Y2Sc2AlGaN6 (C2)

This crystal was built from YScAlN3 (Imm2; itself made from ScN by substitution) by replacing 50% of the Al by Ga in an ordered pattern.

Method
We optimised the atoms and lattice with plane-wave PBEsol in VASP, keeping the symmetry. We then ran the hybrid HSE06 (VASP) on the result. For comparison we relaxed it with the machine-learned potential PET-OMat-S+D3(BJ).

Computing times, on virtual CPUs of a shared server
Method | k-points | One run
PBEsol (VASP) | 6×6×5 | 3 min on 2 CPUs
LAK (VASP) | 6×6×5 | 3.9 min on 4 CPUs
HSE06 (VASP) | 3×3×3 | 10 min on 8 CPUs
PET-OMat-S+D3(BJ) | n/a | under 1 s on 1 CPU
One run is the wall time to compute the 12-atom cell from scratch, at fixed geometry with those k-points, plus any analysis of its bands, orbitals and charges, which differs between methods.

A machine-learned potential finds that this structure, once disturbed, distorts and gains at least 10 meV per atom. The HSE06 k-mesh misses a band edge, which was reached by a step of 0.59 eV along the PBEsol bands.

Structure
The crystal is monoclinic (C2). Its primitive cell in extended XYZ format, in Å:
12
Lattice="-4.7283 -1.5833 -2.3283 -4.7283 1.5833 2.3283 0 3.1654 -4.6558" pbc="T T T"
N -3.107 0.012 -2.324
N -3.107 3.153 -2.332
N -4.898 1.573 -4.661
N -4.898 1.593 0.005
N -6.209 3.164 -2.184
N -6.209 0.002 -2.472
Ga -6.277 0 0
Al -1.55 1.583 -2.328
Sc -0.008 0 0
Sc -4.738 1.583 -2.328
Y -3.146 0 0
Y -7.868 1.583 -2.328

Properties
Band gap (eV): PBEsol gives 0.70, HSE06 gives 1.84
Formation energy (eV/atom): PBEsol gives −1.429, PET-OMat-S+D3(BJ) gives −1.472
Volume per atom (Å³): PBEsol gives 11.62, PET-OMat-S+D3(BJ) gives 11.66
Harmonic-mean electron mass (m_e): PBEsol gives 0.314
Harmonic-mean hole mass (m_e): PBEsol gives 0.44

In PBEsol the gap is indirect; the valence edge is mainly N p; the conduction edge is mainly Y d and Sc d.

Stability
At 0 K, PET-OMat-S+D3(BJ) finds it unstable, with imaginary vibration at the zone centre (down to 139i cm⁻¹).